Relaxed structures: Ni2AgCu4

In Ni2AgCu4, every Cu atom was replaced by Al, Ru, Ir or Pt. Each began in the structure of Ni2AgCu4, and the atoms and the lattice relaxed within its symmetry.

Ni2AgCu4 (Imm2), relaxed in PBEsol (VASP):
{"group": "Imm2", "cell": {"a": 2.595, "b": 3.481, "c": 18.305}, "sites": [["Ag", "2a", 0, 0, 0.4276], ["Cu", "2a", 0, 0, 0.0097], ["Cu", "2a", 0, 0, 0.2811], ["Cu", "2a", 0, 0, 0.5777], ["Cu", "2a", 0, 0, 0.7121], ["Ni", "2a", 0, 0, 0.1449], ["Ni", "2a", 0, 0, 0.8468]]}

Ni2AgCu4 (Imm2), relaxed in vdW-DF3-opt2 (Quantum ESPRESSO):
{"group": "Imm2", "cell": {"a": 2.615, "b": 3.476, "c": 18.485}, "sites": [["Ag", "2a", 0, 0, 0.4276], ["Cu", "2a", 0, 0, 0.0106], ["Cu", "2a", 0, 0, 0.2807], ["Cu", "2a", 0, 0, 0.5781], ["Cu", "2a", 0, 0, 0.712], ["Ni", "2a", 0, 0, 0.1451], ["Ni", "2a", 0, 0, 0.8459]]}

Ni2AgAl4 (I4mm), unstable to distortion according to a learned potential, relaxed in PBEsol (VASP):
{"group": "I4mm", "cell": {"a": 3.145, "c": 19.366}, "sites": [["Ag", "2a", 0, 0, 0.5716], ["Al", "2a", 0, 0, 0.002], ["Al", "2a", 0, 0, 0.2872], ["Al", "2a", 0, 0, 0.4192], ["Al", "2a", 0, 0, 0.7063], ["Ni", "2a", 0, 0, 0.1573], ["Ni", "2a", 0, 0, 0.8563]]}

Ni2AgIr4 (Imm2), relaxed in PBEsol (VASP):
{"group": "Imm2", "cell": {"a": 2.694, "b": 3.716, "c": 18.863}, "sites": [["Ag", "2a", 0, 0, 0.4246], ["Ir", "2a", 0, 0, 0.0093], ["Ir", "2a", 0, 0, 0.2814], ["Ir", "2a", 0, 0, 0.576], ["Ir", "2a", 0, 0, 0.714], ["Ni", "2a", 0, 0, 0.1448], ["Ni", "2a", 0, 0, 0.8499]]}

Ni2AgIr4 (Imm2), relaxed in vdW-DF3-opt2 (Quantum ESPRESSO):
{"group": "Imm2", "cell": {"a": 2.71, "b": 3.732, "c": 19.017}, "sites": [["Ag", "2a", 0, 0, 0.4245], ["Ir", "2a", 0, 0, 0.0097], ["Ir", "2a", 0, 0, 0.2814], ["Ir", "2a", 0, 0, 0.5764], ["Ir", "2a", 0, 0, 0.7139], ["Ni", "2a", 0, 0, 0.1449], ["Ni", "2a", 0, 0, 0.8492]]}

Ni2AgPt4 (Imm2), spin-polarized, relaxed in PBEsol (VASP):
{"group": "Imm2", "cell": {"a": 2.714, "b": 3.759, "c": 19.307}, "sites": [["Ag", "2a", 0, 0, 0.4253], ["Ni", "2a", 0, 0, 0.1444], ["Ni", "2a", 0, 0, 0.8503], ["Pt", "2a", 0, 0, 0.003], ["Pt", "2a", 0, 0, 0.2868], ["Pt", "2a", 0, 0, 0.5769], ["Pt", "2a", 0, 0, 0.7133]]}

Ni2AgRu4 (Imm2), held on the lattice of Ni2AgCu4, relaxed in r2SCAN (VASP):
{"group": "Imm2", "cell": {"a": 2.614, "b": 3.471, "c": 18.502}, "sites": [["Ag", "2a", 0, 0, 0.4237], ["Ni", "2a", 0, 0, 0.1449], ["Ni", "2a", 0, 0, 0.8523], ["Ru", "2a", 0, 0, 0.0092], ["Ru", "2a", 0, 0, 0.2808], ["Ru", "2a", 0, 0, 0.5758], ["Ru", "2a", 0, 0, 0.7134]]}

Ni2AgRu4 (Imm2), held on the lattice of Ni2AgCu4, relaxed in PBEsol (VASP):
{"group": "Imm2", "cell": {"a": 2.595, "b": 3.48, "c": 18.305}, "sites": [["Ag", "2a", 0, 0, 0.424], ["Ni", "2a", 0, 0, 0.1447], ["Ni", "2a", 0, 0, 0.8529], ["Ru", "2a", 0, 0, 0.0083], ["Ru", "2a", 0, 0, 0.2812], ["Ru", "2a", 0, 0, 0.5753], ["Ru", "2a", 0, 0, 0.7136]]}
